Relaxed structures: Cr4GeC2As

In Cr4GeC2As, every Cr atom was replaced by Mn, Mo or W. Each began in the structure of Cr4GeC2As, and the atoms and the lattice relaxed within its symmetry.

Cr4GeC2As (P-6m2), spin-polarized, relaxed in HSE06 (doubtful):
{"group": "P-6m2", "cell": {"a": 3.089, "c": 12.134}, "sites": [["As", "1d", "1/3", "2/3", 0.5], ["C", "2i", "2/3", "1/3", 0.2543], ["Cr", "2g", 0, 0, 0.346], ["Cr", "2h", "1/3", "2/3", 0.1656], ["Ge", "1a", 0, 0, 0]]}

Mn4GeC2As (P-6m2), spin-polarized, relaxed in HSE06 (doubtful):
{"group": "P-6m2", "cell": {"a": 3.126, "c": 12.498}, "sites": [["As", "1d", "1/3", "2/3", 0.5], ["C", "2i", "2/3", "1/3", 0.256], ["Ge", "1a", 0, 0, 0], ["Mn", "2g", 0, 0, 0.3454], ["Mn", "2h", "1/3", "2/3", 0.1662]]}

Mo4GeC2As (P-6m2), relaxed in PBEsol:
{"group": "P-6m2", "cell": {"a": 3.128, "c": 12.329}, "sites": [["As", "1d", "1/3", "2/3", 0.5], ["C", "2i", "2/3", "1/3", 0.2511], ["Ge", "1a", 0, 0, 0], ["Mo", "2g", 0, 0, 0.3411], ["Mo", "2h", "1/3", "2/3", 0.1615]]}

Mo4GeC2As (P-6m2), relaxed in HSE06:
{"group": "P-6m2", "cell": {"a": 3.148, "c": 12.194}, "sites": [["As", "1d", "1/3", "2/3", 0.5], ["C", "2i", "2/3", "1/3", 0.2512], ["Ge", "1a", 0, 0, 0], ["Mo", "2g", 0, 0, 0.3399], ["Mo", "2h", "1/3", "2/3", 0.1619]]}

W4GeC2As (P-6m2), relaxed in PBEsol:
{"group": "P-6m2", "cell": {"a": 3.155, "c": 12.232}, "sites": [["As", "1d", "1/3", "2/3", 0.5], ["C", "2i", "2/3", "1/3", 0.2504], ["Ge", "1a", 0, 0, 0], ["W", "2g", 0, 0, 0.3399], ["W", "2h", "1/3", "2/3", 0.16]]}

W4GeC2As (P-6m2), relaxed in HSE06:
{"group": "P-6m2", "cell": {"a": 3.176, "c": 12.114}, "sites": [["As", "1d", "1/3", "2/3", 0.5], ["C", "2i", "2/3", "1/3", 0.2506], ["Ge", "1a", 0, 0, 0], ["W", "2g", 0, 0, 0.3392], ["W", "2h", "1/3", "2/3", 0.1606]]}

Mo4GeC2As (P-6m2), held on the lattice of Cr4GeC2As, relaxed in r2SCAN:
{"group": "P-6m2", "cell": {"a": 3.042, "c": 11.834}, "sites": [["As", "1d", "1/3", "2/3", 0.5], ["C", "2i", "2/3", "1/3", 0.2504], ["Ge", "1a", 0, 0, 0], ["Mo", "2g", 0, 0, 0.3432], ["Mo", "2h", "1/3", "2/3", 0.1573]]}

Mo4GeC2As (P-6m2), held on the lattice of Cr4GeC2As, relaxed in PBEsol:
{"group": "P-6m2", "cell": {"a": 2.934, "c": 11.664}, "sites": [["As", "1d", "1/3", "2/3", 0.5], ["C", "2i", "2/3", "1/3", 0.2501], ["Ge", "1a", 0, 0, 0], ["Mo", "2g", 0, 0, 0.3455], ["Mo", "2h", "1/3", "2/3", 0.1553]]}

Mo4GeC2As (P-6m2), held on the lattice of Cr4GeC2As, relaxed in HSE06:
{"group": "P-6m2", "cell": {"a": 3.089, "c": 12.13}, "sites": [["As", "1d", "1/3", "2/3", 0.5], ["C", "2i", "2/3", "1/3", 0.251], ["Ge", "1a", 0, 0, 0], ["Mo", "2g", 0, 0, 0.3412], ["Mo", "2h", "1/3", "2/3", 0.1604]]}
